Relaxed structures: Mg2HgZn3Te6

In Mg2HgZn3Te6, every Hg atom was replaced by Be, Cd or Pb. Each began in the structure of Mg2HgZn3Te6, and the atoms and the lattice relaxed within its symmetry.

Mg2CdZn3Te6 (P3m1), relaxed in PBEsol (VASP):
{"group": "P3m1", "cell": {"a": 4.417, "c": 21.827}, "sites": [["Cd", "1a", 0, 0, 0.5795], ["Mg", "1a", 0, 0, 0.0869], ["Mg", "1b", "1/3", "2/3", 0.7541], ["Te", "1a", 0, 0, 0.2149], ["Te", "1a", 0, 0, 0.7075], ["Te", "1b", "1/3", "2/3", 0.373], ["Te", "1b", "1/3", "2/3", 0.8821], ["Te", "1c", "2/3", "1/3", 0.0402], ["Te", "1c", "2/3", "1/3", 0.5301], ["Zn", "1b", "1/3", "2/3", 0.2524], ["Zn", "1c", "2/3", "1/3", 0.4097], ["Zn", "1c", "2/3", "1/3", 0.9196]]}

Mg2PbZn3Te6 (P3m1), held on the lattice of Mg2HgZn3Te6, relaxed in PBEsol (VASP):
{"group": "P3m1", "cell": {"a": 4.425, "c": 21.8}, "sites": [["Mg", "1a", 0, 0, 0.0854], ["Mg", "1b", "1/3", "2/3", 0.7694], ["Pb", "1a", 0, 0, 0.5832], ["Te", "1a", 0, 0, 0.2108], ["Te", "1a", 0, 0, 0.7276], ["Te", "1b", "1/3", "2/3", 0.3618], ["Te", "1b", "1/3", "2/3", 0.8945], ["Te", "1c", "2/3", "1/3", 0.0457], ["Te", "1c", "2/3", "1/3", 0.5109], ["Zn", "1b", "1/3", "2/3", 0.2425], ["Zn", "1c", "2/3", "1/3", 0.3917], ["Zn", "1c", "2/3", "1/3", 0.9263]]}
